Relaxed structures: Gd2O2Se

A uniaxial stress strained Gd2O2Se along [0001]. Positive strain is tensile. The atoms and the rest of the lattice relaxed, so that the only stress is the imposed one.

Gd2O2Se (P-3m1), spin-polarized, relaxed in PBE (VASP):
{"group": "P-3m1", "cell": {"a": 3.906, "c": 6.914}, "sites": [["Gd", "2d", "1/3", "2/3", 0.2898], ["O", "2d", "1/3", "2/3", 0.6255], ["Se", "1a", 0, 0, 0]]}

Gd2O2Se (P-3m1), -1.2% uniaxial strain along [0001], spin-polarized, relaxed in PBE (VASP):
{"group": "P-3m1", "cell": {"a": 3.92, "c": 6.831}, "sites": [["Gd", "2d", "1/3", "2/3", 0.2893], ["O", "2d", "1/3", "2/3", 0.6263], ["Se", "1a", 0, 0, 0]]}

Gd2O2Se (P-3m1), -2.4% uniaxial strain along [0001], spin-polarized, relaxed in PBE (VASP):
{"group": "P-3m1", "cell": {"a": 3.933, "c": 6.748}, "sites": [["Gd", "2d", "1/3", "2/3", 0.2888], ["O", "2d", "1/3", "2/3", 0.6271], ["Se", "1a", 0, 0, 0]]}

Gd2O2Se (P-3m1), -3.6% uniaxial strain along [0001], spin-polarized, relaxed in PBE (VASP):
{"group": "P-3m1", "cell": {"a": 3.948, "c": 6.665}, "sites": [["Gd", "2d", "1/3", "2/3", 0.2881], ["O", "2d", "1/3", "2/3", 0.6281], ["Se", "1a", 0, 0, 0]]}

Gd2O2Se (P-3m1), -3.6% uniaxial strain along [0001], other dimensions held, spin-polarized, relaxed in PBE (VASP):
{"group": "P-3m1", "cell": {"a": 3.907, "c": 6.665}, "sites": [["Gd", "2d", "1/3", "2/3", 0.2874], ["O", "2d", "1/3", "2/3", 0.6283], ["Se", "1a", 0, 0, 0]]}
